Tetragonal Sc5Ag4Li from first principles

This crystal was derived from Sc5Ag4Zn (P4/mmm) by replacing Zn by Li.

How was it computed?
Structure relaxed by r2SCAN in a DFT program. Relaxed separately: the hybrid HSE06, PBEsol and the machine-learned potential MACE-MPA-0.

Computing times, on virtual CPUs of a shared AMD EPYC server
Method | k-points | One run
r2SCAN | 10×10×2 | 73 s on 1 CPU
PBEsol | 10×10×2 | 44 s on 1 CPU
r2SCAN+D3(BJ) | 10×10×2 | 44 s on 1 CPU
HSE06 | 10×10×2 | 2 min on 8 CPUs
HSEsol | 10×10×2 | 1.7 min on 8 CPUs
MACE-MPA-0 | n/a | under 1 s on 1 CPU
One run is the wall time to compute the 10-atom cell from scratch, at fixed geometry with those k-points, plus any analysis of its bands, orbitals and charges, which differs between methods.

HSE06 tends to make a metal's bands too wide and its moments too large, so a GGA is often nearer to measurement. The density of states is a broadened average over interpolated bands, and can be 20% or more from the value at the Fermi level itself.

Where are the atoms?
The crystal is tetragonal (P4/mmm). Its primitive cell in extended XYZ format, in Å:
10
Lattice="2.43 0 2.43 2.43 0 -2.43 0 17.0608 0" pbc="T T T"
Sc 0 0 0
Sc 0 3.381 0
Sc 0 13.68 0
Sc 0 6.749 0
Sc 0 10.311 0
Li 2.43 8.53 0
Ag 2.43 1.698 0
Ag 2.43 15.363 0
Ag 2.43 5.11 0
Ag 2.43 11.95 0

What is known of its stability?
At 0 K, PBEsol finds no imaginary vibration at the zone centre.

What does the calculation predict?
Formation energy (eV/atom): r2SCAN gives −0.188, HSE06 gives −0.192, PBEsol gives −0.203, MACE-MPA-0 gives −0.191
Volume per atom (Å³): r2SCAN gives 20.15, HSE06 gives 20.38, PBEsol gives 19.53, MACE-MPA-0 gives 20.50
Bulk modulus (GPa): r2SCAN gives 68, PBEsol gives 71, MACE-MPA-0 gives 58
Density of states at E_F (states/eV per atom): r2SCAN gives 0.82, HSE06 gives 0.66, PBEsol gives 0.97
Shear modulus (GPa): r2SCAN gives 28, MACE-MPA-0 gives 30
Debye temperature from elasticity (K): r2SCAN gives 276, MACE-MPA-0 gives 286

It has no band gap in r2SCAN, and the states at the Fermi level are mainly Sc d. It has none in HSE06 or HSEsol either.